Relaxed structures: InGa3Al3P7

In InGa3Al3P7, every P atom was replaced by N, As or Sb. Each began in the structure of InGa3Al3P7, and the atoms and the lattice relaxed within its symmetry.

InGa3Al3As7 (Cm), held on the lattice of InGa3Al3P7, relaxed in PBEsol (VASP):
{"group": "Cm", "cell": {"a": 12.919, "b": 3.897, "c": 11.707, "beta": 95.78}, "sites": [["Al", "2a", 0.0725, 0.5, 0.2889], ["Al", "2a", 0.1451, 0, 0.569], ["Al", "2a", 0.2841, 0, 0.1398], ["As", "2a", 0.0359, 0, 0.3937], ["As", "2a", 0.1195, 0.5, 0.677], ["As", "2a", 0.1743, 0, 0.9644], ["As", "2a", 0.2478, 0.5, 0.2442], ["As", "2a", 0.3188, 0, 0.5218], ["As", "2a", 0.3901, 0.5, 0.836], ["As", "2a", 0.4639, 0, 0.1132], ["Ga", "2a", 0, 0, 0.0088], ["Ga", "2a", 0.2119, 0.5, 0.8614], ["Ga", "2a", 0.3567, 0.5, 0.4195], ["In", "2a", 0.4295, 0, 0.7123]]}
